Relaxed structures: Nb2BGe

In Nb2BGe, one Ge atom in 8 was replaced by Si, Zn or Ga. All runs used one cell of 32 atoms, in which the atoms and the lattice relaxed.

Nb2BGe (P63/mmc), relaxed in r2SCAN (VASP):
{"group": "P6_3/mmc", "cell": {"a": 3.278, "c": 12.796}, "sites": [["B", "2a", 0, 0, 0], ["Ge", "2c", "1/3", "2/3", 0.25], ["Nb", "4f", "1/3", "2/3", 0.5976]]}

Nb2BGe (P63/mmc), relaxed in PBEsol (VASP):
{"group": "P6_3/mmc", "cell": {"a": 3.241, "c": 12.818}, "sites": [["B", "2a", 0, 0, 0], ["Ge", "2c", "1/3", "2/3", 0.25], ["Nb", "4f", "1/3", "2/3", 0.5972]]}

Nb2BGe (P63/mmc), relaxed in optPBE-vdW (VASP):
{"group": "P6_3/mmc", "cell": {"a": 3.291, "c": 12.921}, "sites": [["B", "2a", 0, 0, 0], ["Ge", "2d", "1/3", "2/3", 0.75], ["Nb", "4f", "1/3", "2/3", 0.097]]}

Si substituting for Ge in Nb2BGe (P63/mmc), 1 in 8, relaxed in r2SCAN (VASP):
{"group": "P-6m2", "cell": {"a": 6.551, "c": 12.77}, "sites": [["B", "2h", "1/3", "2/3", 0.2484], ["B", "6n", 0.3329, 0.1664, 0.2495], ["Ge", "1f", "2/3", "1/3", 0.5], ["Ge", "3j", 0.5011, 0.0021, 0], ["Ge", "3k", 0.1671, 0.3342, 0.5], ["Nb", "2g", 0, 0, 0.3473], ["Nb", "2i", "2/3", "1/3", 0.1524], ["Nb", "6n", 0.0003, 0.5002, 0.3471], ["Nb", "6n", 0.1657, 0.3313, 0.1505], ["Si", "1a", 0, 0, 0]]}

Si substituting for Ge in Nb2BGe (P63/mmc), 1 in 8, relaxed in PBEsol (VASP):
{"group": "P-6m2", "cell": {"a": 6.478, "c": 12.794}, "sites": [["B", "2h", "1/3", "2/3", 0.2484], ["B", "6n", 0.3328, 0.1664, 0.2495], ["Ge", "1f", "2/3", "1/3", 0.5], ["Ge", "3j", 0.5013, 0.0025, 0], ["Ge", "3k", 0.1671, 0.3341, 0.5], ["Nb", "2g", 0, 0, 0.3468], ["Nb", "2i", "2/3", "1/3", 0.153], ["Nb", "6n", 0.0003, 0.5002, 0.3465], ["Nb", "6n", 0.1658, 0.3316, 0.1511], ["Si", "1a", 0, 0, 0]]}

Si substituting for Ge in Nb2BGe (P63/mmc), 1 in 8, relaxed in optPBE-vdW (VASP):
{"group": "P-6m2", "cell": {"a": 6.579, "c": 12.884}, "sites": [["B", "2h", "1/3", "2/3", 0.2483], ["B", "6n", 0.3328, 0.1664, 0.2494], ["Ge", "1f", "2/3", "1/3", 0.5], ["Ge", "3j", 0.5011, 0.0022, 0], ["Ge", "3k", 0.167, 0.3341, 0.5], ["Nb", "2g", 0, 0, 0.3466], ["Nb", "2i", "2/3", "1/3", 0.1529], ["Nb", "6n", 0.0003, 0.5002, 0.3464], ["Nb", "6n", 0.1657, 0.3313, 0.151], ["Si", "1a", 0, 0, 0]]}

Zn substituting for Ge in Nb2BGe (P63/mmc), 1 in 8, relaxed in r2SCAN (VASP):
{"group": "P-6m2", "cell": {"a": 6.502, "c": 13.019}, "sites": [["B", "2h", "1/3", "2/3", 0.2516], ["B", "6n", 0.3353, 0.1677, 0.2508], ["Ge", "1f", "2/3", "1/3", 0.5], ["Ge", "3j", 0.0084, 0.5042, 0], ["Ge", "3k", 0.1653, 0.3306, 0.5], ["Nb", "2g", 0, 0, 0.3473], ["Nb", "2i", "2/3", "1/3", 0.1521], ["Nb", "6n", 0.1669, 0.3337, 0.1558], ["Nb", "6n", 0.5002, 0.0005, 0.3478], ["Zn", "1a", 0, 0, 0]]}

Zn substituting for Ge in Nb2BGe (P63/mmc), 1 in 8, relaxed in PBEsol (VASP):
{"group": "P-6m2", "cell": {"a": 6.436, "c": 13.011}, "sites": [["B", "2h", "1/3", "2/3", 0.2513], ["B", "6n", 0.3351, 0.1676, 0.2505], ["Ge", "1f", "2/3", "1/3", 0.5], ["Ge", "3j", 0.0081, 0.5041, 0], ["Ge", "3k", 0.1656, 0.3312, 0.5], ["Nb", "2g", 0, 0, 0.3469], ["Nb", "2i", "2/3", "1/3", 0.1523], ["Nb", "6n", 0.1669, 0.3337, 0.1555], ["Nb", "6n", 0.5002, 0.0004, 0.3474], ["Zn", "1a", 0, 0, 0]]}

Zn substituting for Ge in Nb2BGe (P63/mmc), 1 in 8, relaxed in optPBE-vdW (VASP):
{"group": "P-6m2", "cell": {"a": 6.535, "c": 13.12}, "sites": [["B", "2h", "1/3", "2/3", 0.2515], ["B", "6n", 0.3352, 0.1676, 0.2507], ["Ge", "1f", "2/3", "1/3", 0.5], ["Ge", "3j", 0.0079, 0.5039, 0], ["Ge", "3k", 0.1654, 0.3307, 0.5], ["Nb", "2g", 0, 0, 0.3469], ["Nb", "2i", "2/3", "1/3", 0.1526], ["Nb", "6n", 0.1669, 0.3338, 0.1561], ["Nb", "6n", 0.5003, 0.0005, 0.3474], ["Zn", "1a", 0, 0, 0]]}

Ga substituting for Ge in Nb2BGe (P63/mmc), 1 in 8, relaxed in r2SCAN (VASP):
{"group": "P-6m2", "cell": {"a": 6.516, "c": 12.968}, "sites": [["B", "2h", "1/3", "2/3", 0.2519], ["B", "6n", 0.3345, 0.1672, 0.251], ["Ga", "1a", 0, 0, 0], ["Ge", "1f", "2/3", "1/3", 0.5], ["Ge", "3j", 0.0044, 0.5022, 0], ["Ge", "3k", 0.1658, 0.3315, 0.5], ["Nb", "2g", 0, 0, 0.3477], ["Nb", "2i", "2/3", "1/3", 0.1531], ["Nb", "6n", 0.1673, 0.3346, 0.1554], ["Nb", "6n", 0.5002, 0.0003, 0.3482]]}

Ga substituting for Ge in Nb2BGe (P63/mmc), 1 in 8, relaxed in PBEsol (VASP):
{"group": "P-6m2", "cell": {"a": 6.452, "c": 12.959}, "sites": [["B", "2h", "1/3", "2/3", 0.2516], ["B", "6n", 0.3344, 0.1672, 0.2508], ["Ga", "1a", 0, 0, 0], ["Ge", "1f", "2/3", "1/3", 0.5], ["Ge", "3j", 0.0044, 0.5022, 0], ["Ge", "3k", 0.1659, 0.3318, 0.5], ["Nb", "2g", 0, 0, 0.3472], ["Nb", "2i", "2/3", "1/3", 0.1532], ["Nb", "6n", 0.1673, 0.3345, 0.1553], ["Nb", "6n", 0.5001, 0.0003, 0.3477]]}

Ga substituting for Ge in Nb2BGe (P63/mmc), 1 in 8, relaxed in optPBE-vdW (VASP):
{"group": "P-6m2", "cell": {"a": 6.547, "c": 13.076}, "sites": [["B", "2h", "1/3", "2/3", 0.2517], ["B", "6n", 0.3344, 0.1672, 0.2508], ["Ga", "1a", 0, 0, 0], ["Ge", "1f", "2/3", "1/3", 0.5], ["Ge", "3j", 0.0042, 0.5021, 0], ["Ge", "3k", 0.1659, 0.3317, 0.5], ["Nb", "2g", 0, 0, 0.3471], ["Nb", "2i", "2/3", "1/3", 0.1535], ["Nb", "6n", 0.1673, 0.3346, 0.1556], ["Nb", "6n", 0.5002, 0.0003, 0.3476]]}
